Relaxed structures: HfTa2N

In HfTa2N, one Hf atom in 8 was replaced by Zr, Mo or Sn. All runs used one cell of 32 atoms, in which the atoms and the lattice relaxed.

HfTa2N (P4/nmm), relaxed in r2SCAN:
{"group": "P4/nmm", "origin": 2, "cell": {"a": 3.288, "c": 11.186}, "sites": [["Hf", "2c", 0.25, 0.25, 0.0989], ["N", "2c", 0.25, 0.25, 0.9043], ["Ta", "2c", 0.25, 0.25, 0.426], ["Ta", "2c", 0.25, 0.25, 0.7143]]}

HfTa2N (P4/nmm), relaxed in HISS:
{"group": "P4/nmm", "origin": 2, "cell": {"a": 3.295, "c": 11.104}, "sites": [["Hf", "2c", 0.25, 0.25, 0.0986], ["N", "2c", 0.25, 0.25, 0.903], ["Ta", "2c", 0.25, 0.25, 0.4255], ["Ta", "2c", 0.25, 0.25, 0.7141]]}

Zr substituting for Hf in HfTa2N (P4/nmm), 1 in 8, relaxed in r2SCAN:
{"group": "I4mm", "cell": {"a": 6.584, "c": 22.364}, "sites": [["Hf", "2a", 0, 0, 0.5494], ["Hf", "4b", 0, 0.5, 0.0495], ["Hf", "8c", 0.2499, 0.2499, 0.9506], ["N", "2a", 0, 0, 0.4521], ["N", "2a", 0, 0, 0.9506], ["N", "4b", 0, 0.5, 0.4521], ["N", "8c", 0.2471, 0.2471, 0.548], ["Ta", "2a", 0, 0, 0.2134], ["Ta", "2a", 0, 0, 0.3572], ["Ta", "2a", 0, 0, 0.7128], ["Ta", "2a", 0, 0, 0.8567], ["Ta", "4b", 0, 0.5, 0.213], ["Ta", "4b", 0, 0.5, 0.357], ["Ta", "8c", 0.2497, 0.2497, 0.287], ["Ta", "8c", 0.25, 0.25, 0.6429], ["Zr", "2a", 0, 0, 0.0498]]}

Zr substituting for Hf in HfTa2N (P4/nmm), 1 in 8, relaxed in PBEsol:
{"group": "I4mm", "cell": {"a": 6.524, "c": 22.333}, "sites": [["Hf", "2a", 0, 0, 0.5489], ["Hf", "4b", 0, 0.5, 0.049], ["Hf", "8c", 0.2499, 0.2499, 0.9512], ["N", "2a", 0, 0, 0.4518], ["N", "2a", 0, 0, 0.9505], ["N", "4b", 0, 0.5, 0.4518], ["N", "8c", 0.2476, 0.2476, 0.5483], ["Ta", "2a", 0, 0, 0.2135], ["Ta", "2a", 0, 0, 0.3573], ["Ta", "2a", 0, 0, 0.7131], ["Ta", "2a", 0, 0, 0.8569], ["Ta", "4b", 0, 0.5, 0.2133], ["Ta", "4b", 0, 0.5, 0.3572], ["Ta", "8c", 0.2498, 0.2498, 0.2868], ["Ta", "8c", 0.25, 0.25, 0.6428], ["Zr", "2a", 0, 0, 0.0492]]}

Zr substituting for Hf in HfTa2N (P4/nmm), 1 in 8, relaxed in HISS:
{"group": "I4mm", "cell": {"a": 6.596, "c": 22.208}, "sites": [["Hf", "2a", 0, 0, 0.5492], ["Hf", "4b", 0, 0.5, 0.0493], ["Hf", "8c", 0.2499, 0.2499, 0.9508], ["N", "2a", 0, 0, 0.4515], ["N", "2a", 0, 0, 0.9501], ["N", "4b", 0, 0.5, 0.4515], ["N", "8c", 0.2475, 0.2475, 0.5486], ["Ta", "2a", 0, 0, 0.2132], ["Ta", "2a", 0, 0, 0.357], ["Ta", "2a", 0, 0, 0.7126], ["Ta", "2a", 0, 0, 0.8567], ["Ta", "4b", 0, 0.5, 0.2128], ["Ta", "4b", 0, 0.5, 0.357], ["Ta", "8c", 0.2498, 0.2498, 0.2873], ["Ta", "8c", 0.2499, 0.2499, 0.143], ["Zr", "2a", 0, 0, 0.0495]]}

Zr substituting for Hf in HfTa2N (P4/nmm), 1 in 8, relaxed in HSE06:
{"group": "I4mm", "cell": {"a": 6.592, "c": 22.336}, "sites": [["Hf", "2a", 0, 0, 0.5489], ["Hf", "4b", 0, 0.5, 0.049], ["Hf", "8c", 0.2498, 0.2498, 0.9512], ["N", "2a", 0, 0, 0.4514], ["N", "2a", 0, 0, 0.95], ["N", "4b", 0, 0.5, 0.4514], ["N", "8c", 0.2476, 0.2476, 0.5487], ["Ta", "2a", 0, 0, 0.2134], ["Ta", "2a", 0, 0, 0.3571], ["Ta", "2a", 0, 0, 0.7127], ["Ta", "2a", 0, 0, 0.8567], ["Ta", "4b", 0, 0.5, 0.213], ["Ta", "4b", 0, 0.5, 0.357], ["Ta", "8c", 0.2498, 0.2498, 0.2871], ["Ta", "8c", 0.2499, 0.2499, 0.1429], ["Zr", "2a", 0, 0, 0.0491]]}

Mo substituting for Hf in HfTa2N (P4/nmm), 1 in 8, relaxed in r2SCAN:
{"group": "I4mm", "cell": {"a": 6.528, "c": 22.482}, "sites": [["Hf", "2a", 0, 0, 0.5507], ["Hf", "4b", 0, 0.5, 0.0486], ["Hf", "8c", 0.2454, 0.2454, 0.949], ["Mo", "2a", 0, 0, 0.0585], ["N", "2a", 0, 0, 0.4536], ["N", "2a", 0, 0, 0.9567], ["N", "4b", 0, 0.5, 0.4531], ["N", "8c", 0.2471, 0.2471, 0.5469], ["Ta", "2a", 0, 0, 0.2172], ["Ta", "2a", 0, 0, 0.3587], ["Ta", "2a", 0, 0, 0.7099], ["Ta", "2a", 0, 0, 0.8557], ["Ta", "4b", 0, 0.5, 0.2125], ["Ta", "4b", 0, 0.5, 0.3576], ["Ta", "8c", 0.2407, 0.2407, 0.1411], ["Ta", "8c", 0.2493, 0.2493, 0.7869]]}

Mo substituting for Hf in HfTa2N (P4/nmm), 1 in 8, relaxed in PBEsol:
{"group": "I4mm", "cell": {"a": 6.483, "c": 22.378}, "sites": [["Hf", "2a", 0, 0, 0.5499], ["Hf", "4b", 0, 0.5, 0.0486], ["Hf", "8c", 0.2472, 0.2472, 0.951], ["Mo", "2a", 0, 0, 0.0534], ["N", "2a", 0, 0, 0.4527], ["N", "2a", 0, 0, 0.954], ["N", "4b", 0, 0.5, 0.4522], ["N", "8c", 0.2484, 0.2484, 0.5478], ["Ta", "2a", 0, 0, 0.2162], ["Ta", "2a", 0, 0, 0.3582], ["Ta", "2a", 0, 0, 0.7113], ["Ta", "2a", 0, 0, 0.8564], ["Ta", "4b", 0, 0.5, 0.2126], ["Ta", "4b", 0, 0.5, 0.3576], ["Ta", "8c", 0.2425, 0.2425, 0.1411], ["Ta", "8c", 0.2495, 0.2495, 0.7867]]}

Mo substituting for Hf in HfTa2N (P4/nmm), 1 in 8, relaxed in HISS:
{"group": "I4mm", "cell": {"a": 6.56, "c": 22.236}, "sites": [["Hf", "2a", 0, 0, 0.5509], ["Hf", "4b", 0, 0.5, 0.0483], ["Hf", "8c", 0.2458, 0.2458, 0.9499], ["Mo", "2a", 0, 0, 0.0567], ["N", "2a", 0, 0, 0.4524], ["N", "2a", 0, 0, 0.9535], ["N", "4b", 0, 0.5, 0.4522], ["N", "8c", 0.2449, 0.2449, 0.5477], ["Ta", "2a", 0, 0, 0.2171], ["Ta", "2a", 0, 0, 0.358], ["Ta", "2a", 0, 0, 0.7108], ["Ta", "2a", 0, 0, 0.8548], ["Ta", "4b", 0, 0.5, 0.2122], ["Ta", "4b", 0, 0.5, 0.3574], ["Ta", "8c", 0.2402, 0.2402, 0.1411], ["Ta", "8c", 0.2496, 0.2496, 0.7877]]}

Mo substituting for Hf in HfTa2N (P4/nmm), 1 in 8, relaxed in HSE06:
{"group": "I4mm", "cell": {"a": 6.566, "c": 22.297}, "sites": [["Hf", "2a", 0, 0, 0.5509], ["Hf", "4b", 0, 0.5, 0.0487], ["Hf", "8c", 0.248, 0.248, 0.9514], ["Mo", "2a", 0, 0, 0.0523], ["N", "2a", 0, 0, 0.4522], ["N", "2a", 0, 0, 0.9512], ["N", "4b", 0, 0.5, 0.4518], ["N", "8c", 0.246, 0.246, 0.5482], ["Ta", "2a", 0, 0, 0.2159], ["Ta", "2a", 0, 0, 0.3573], ["Ta", "2a", 0, 0, 0.7114], ["Ta", "2a", 0, 0, 0.8558], ["Ta", "4b", 0, 0.5, 0.2122], ["Ta", "4b", 0, 0.5, 0.3572], ["Ta", "8c", 0.2422, 0.2422, 0.1412], ["Ta", "8c", 0.2499, 0.2499, 0.7876]]}

Sn substituting for Hf in HfTa2N (P4/nmm), 1 in 8, relaxed in r2SCAN:
{"group": "I4mm", "cell": {"a": 6.666, "c": 21.965}, "sites": [["Hf", "2a", 0, 0, 0.5478], ["Hf", "4b", 0, 0.5, 0.0508], ["Hf", "8c", 0.2471, 0.2471, 0.9481], ["N", "2a", 0, 0, 0.4508], ["N", "2a", 0, 0, 0.9657], ["N", "4b", 0, 0.5, 0.4521], ["N", "8c", 0.2364, 0.2364, 0.5455], ["Sn", "2a", 0, 0, 0.0689], ["Ta", "2a", 0, 0, 0.2125], ["Ta", "2a", 0, 0, 0.3553], ["Ta", "2a", 0, 0, 0.7125], ["Ta", "2a", 0, 0, 0.8566], ["Ta", "4b", 0, 0.5, 0.2113], ["Ta", "4b", 0, 0.5, 0.3563], ["Ta", "8c", 0.2454, 0.2454, 0.6422], ["Ta", "8c", 0.2488, 0.2488, 0.7865]]}

Sn substituting for Hf in HfTa2N (P4/nmm), 1 in 8, relaxed in PBEsol:
{"group": "I4mm", "cell": {"a": 6.587, "c": 22.04}, "sites": [["Hf", "2a", 0, 0, 0.547], ["Hf", "4b", 0, 0.5, 0.0493], ["Hf", "8c", 0.2477, 0.2477, 0.9493], ["N", "2a", 0, 0, 0.4502], ["N", "2a", 0, 0, 0.963], ["N", "4b", 0, 0.5, 0.4512], ["N", "8c", 0.24, 0.24, 0.5462], ["Sn", "2a", 0, 0, 0.0674], ["Ta", "2a", 0, 0, 0.212], ["Ta", "2a", 0, 0, 0.3556], ["Ta", "2a", 0, 0, 0.7139], ["Ta", "2a", 0, 0, 0.857], ["Ta", "4b", 0, 0.5, 0.212], ["Ta", "4b", 0, 0.5, 0.3565], ["Ta", "8c", 0.2439, 0.2439, 0.642], ["Ta", "8c", 0.2491, 0.2491, 0.7864]]}

Sn substituting for Hf in HfTa2N (P4/nmm), 1 in 8, relaxed in HISS:
{"group": "I4mm", "cell": {"a": 6.696, "c": 21.707}, "sites": [["Hf", "2a", 0, 0, 0.5486], ["Hf", "4b", 0, 0.5, 0.0511], ["Hf", "8c", 0.2477, 0.2477, 0.9479], ["N", "2a", 0, 0, 0.4508], ["N", "2a", 0, 0, 0.9669], ["N", "4b", 0, 0.5, 0.4521], ["N", "8c", 0.2365, 0.2365, 0.5461], ["Sn", "2a", 0, 0, 0.0686], ["Ta", "2a", 0, 0, 0.2106], ["Ta", "2a", 0, 0, 0.3551], ["Ta", "2a", 0, 0, 0.7119], ["Ta", "2a", 0, 0, 0.8566], ["Ta", "4b", 0, 0.5, 0.2106], ["Ta", "4b", 0, 0.5, 0.356], ["Ta", "8c", 0.2452, 0.2452, 0.6423], ["Ta", "8c", 0.2488, 0.2488, 0.7866]]}

Sn substituting for Hf in HfTa2N (P4/nmm), 1 in 8, relaxed in HSE06:
{"group": "I4mm", "cell": {"a": 6.682, "c": 21.884}, "sites": [["Hf", "2a", 0, 0, 0.5475], ["Hf", "4b", 0, 0.5, 0.0502], ["Hf", "8c", 0.2477, 0.2477, 0.9487], ["N", "2a", 0, 0, 0.4502], ["N", "2a", 0, 0, 0.9656], ["N", "4b", 0, 0.5, 0.4514], ["N", "8c", 0.238, 0.238, 0.5464], ["Sn", "2a", 0, 0, 0.0682], ["Ta", "2a", 0, 0, 0.2105], ["Ta", "2a", 0, 0, 0.355], ["Ta", "2a", 0, 0, 0.7131], ["Ta", "2a", 0, 0, 0.8566], ["Ta", "4b", 0, 0.5, 0.2111], ["Ta", "4b", 0, 0.5, 0.3561], ["Ta", "8c", 0.2441, 0.2441, 0.6423], ["Ta", "8c", 0.249, 0.249, 0.7866]]}
